AuZn2Ge (P63/mmc)

This crystal was derived from IrZn2Ge (P63/mmc) by replacing Ir by Au.

How was it computed?
Structure relaxed by r2SCAN in our DFT code. Relaxed separately: the hybrid HSE06 (our DFT code), PBEsol (our DFT code) and the machine-learned potential SevenNet-l3i5.

Computing times, on virtual CPUs of a shared AMD EPYC server
Method | k-points | One run
r2SCAN (our DFT code) | 10×10×4 | 50 s on 1 CPU
r2SCAN (GPAW) | 10×10×4 | not given
PBEsol (our DFT code) | 10×10×4 | 32 s on 1 CPU
r2SCAN+rVV10 (VASP) | 10×10×4 | not given
OFR2 (VASP) | 10×10×4 | not given
HSE06 (our DFT code) | 8×8×3 | 44 s on 4 CPUs
SevenNet-l3i5 | n/a | under 1 s on 1 CPU
One run is the wall time to compute the 8-atom cell from scratch, at fixed geometry with those k-points, plus any analysis of its bands, orbitals and charges, which differs between methods.

A machine-learned potential finds that this structure, once disturbed, distorts and gains at least 98 meV per atom. HSE06 tends to make a metal's bands too wide and its moments too large, so a GGA is often nearer to measurement. The density of states is a broadened average over interpolated bands, and can be 20% or more from the value at the Fermi level itself.

Where are the atoms?
The crystal is hexagonal (P63/mmc). Its primitive cell in POSCAR format:
AuZn2Ge
1.0
4.5543 0 0
-2.2772 3.9441 0
0 0 7.7529
Zn Ge Au
4 2 2
Direct
0.3333 0.6667 0.582
0.6667 0.3333 0.418
0.6667 0.3333 0.082
0.3333 0.6667 0.918
0 0 0.25
0 0 0.75
0.3333 0.6667 0.25
0.6667 0.3333 0.75

What is known of its stability?
At 0 K, PBEsol finds it unstable against strain. In r2SCAN it is unstable against its elements.

What does the calculation predict?
Formation energy (eV/atom): r2SCAN gives 0.158, HSE06 gives 0.117, PBEsol gives 0.087, SevenNet-l3i5 gives 0.028
Volume per atom (Å³): r2SCAN gives 17.41, HSE06 gives 17.81, PBEsol gives 17.12, SevenNet-l3i5 gives 17.76
Density of states at E_F (states/eV per atom): r2SCAN gives 0.38, HSE06 gives 0.40, PBEsol gives 0.38
Highest phonon at Γ (cm⁻¹): PBEsol gives 200, SevenNet-l3i5 gives 163

It has no band gap in r2SCAN. It has none in HSE06 either.